Relaxed structures: InBAlN3

A uniaxial stress strained InBAlN3 along [010]. Positive strain is tensile. Indices refer to the conventional cell of the ordered crystal (P21). The atoms and the rest of the lattice relaxed, so that the only stress is the imposed one.

InBAlN3 (P21), -1.2% uniaxial strain along [010], relaxed in PBEsol (Quantum ESPRESSO):
{"group": "P2_1", "cell": {"a": 5.333, "b": 4.779, "c": 5.336, "beta": 119.83}, "sites": [["Al", "2a", 0.3431, 0.9888, 0.3228], ["B", "2a", 0.3576, 0.4888, 0.0107], ["In", "2a", 0.0107, 0.9758, 0.6875], ["N", "2a", 0.0386, 0.4284, 0.7427], ["N", "2a", 0.3795, 0.3792, 0.3011], ["N", "2a", 0.4089, 0.827, 0.0369]]}

InBAlN3 (P21), -2.4% uniaxial strain along [010], relaxed in PBEsol (Quantum ESPRESSO):
{"group": "P2_1", "cell": {"a": 5.351, "b": 4.721, "c": 5.352, "beta": 119.83}, "sites": [["Al", "2a", 0.3432, 0.9866, 0.3227], ["B", "2a", 0.3584, 0.4899, 0.0113], ["In", "2a", 0.0107, 0.9723, 0.6877], ["N", "2a", 0.0385, 0.4299, 0.743], ["N", "2a", 0.3797, 0.3808, 0.301], ["N", "2a", 0.4097, 0.8285, 0.0369]]}

InBAlN3 (P21), -3.6% uniaxial strain along [010], relaxed in PBEsol (Quantum ESPRESSO):
{"group": "P2_1", "cell": {"a": 5.369, "b": 4.663, "c": 5.37, "beta": 119.83}, "sites": [["Al", "2a", 0.3226, 0.0157, 0.3434], ["B", "2a", 0.0119, 0.5091, 0.3593], ["In", "2a", 0.3122, 0.5312, 0.9893], ["N", "2a", 0.0369, 0.1699, 0.4106], ["N", "2a", 0.2567, 0.0686, 0.9616], ["N", "2a", 0.3009, 0.6175, 0.3799]]}

InBAlN3 (P21), -3.6% uniaxial strain along [010], other dimensions held, relaxed in PBEsol (Quantum ESPRESSO):
{"group": "P2_1", "cell": {"a": 5.317, "b": 4.663, "c": 5.321, "beta": 119.83}, "sites": [["Al", "2a", 0.3434, 0.9852, 0.3228], ["B", "2a", 0.3585, 0.4905, 0.0113], ["In", "2a", 0.0107, 0.9707, 0.6877], ["N", "2a", 0.0382, 0.4311, 0.743], ["N", "2a", 0.3799, 0.3815, 0.3009], ["N", "2a", 0.4106, 0.8291, 0.0374]]}
